Computed properties of InScAl2O6 (I-42m)

This crystal was built from LaScAl2O6 (I-42m; itself made from LaAlO3 by substitution) by replacing La by Y, then replacing Y by In.

Structure relaxed by PBEsol in our DFT code. Also run on that structure: the hybrid HSE06 (our DFT code) and mBJ (VASP). Relaxed separately: the machine-learned potential MACE-MPA-0.

Computing times, on virtual CPUs of a shared Intel Xeon (Granite Rapids) server
Method | k-points | One run
PBEsol (our DFT code) | 6×6×6 | 23 s on 1 CPU
mBJ (VASP) | 6×6×6 | not given
HSE06 (our DFT code) | 4×4×4 | 2.1 min on 1 CPU
MACE-MPA-0 | n/a | under 1 s on 1 CPU
One run is the wall time to compute the 10-atom cell from scratch, at fixed geometry with those k-points, plus any analysis of its bands, orbitals and charges, which differs between methods.

A machine-learned potential finds that this structure, once disturbed, distorts and gains at least 162 meV per atom.

{"space_group": "I-42m (No. 121)", "abc_angstrom": [5.169, 5.169, 7.193], "angles": [90, 90, 90], "sites": [["O", "8i", 0.327, 0.327, 0.252], ["O", "4c", 0, 0.5, 0], ["Al", "4d", 0, 0.5, 0.25], ["Sc", "2a", 0, 0, 0], ["In", "2b", 0, 0, 0.5]]}

Sc has 4 O at 2.19 Å; Al has 6 O at 1.80 to 1.91 Å; In has 4 O at 2.21 Å.

At 0 K, PBEsol finds it unstable, with imaginary vibration at the zone centre (down to 288i cm⁻¹).

Property | Method and value
Band gap (eV) | PBEsol gives 1.72, HSE06 gives 3.18, mBJ gives 3.49
Formation energy (eV/atom) | PBEsol gives −2.670, MACE-MPA-0 gives −2.727
Volume per atom (Å³) | PBEsol gives 9.61, MACE-MPA-0 gives 9.95
Harmonic-mean electron mass (m_e) | PBEsol gives 0.519, mBJ gives 0.783
Harmonic-mean hole mass (m_e) | PBEsol gives 0.96, mBJ gives 1.32
Highest TO phonon at Γ (cm⁻¹) | PBEsol gives 876, MACE-MPA-0 gives 840

In PBEsol the gap is direct; the valence edge is mainly O p; the conduction edge is mainly In s and O p.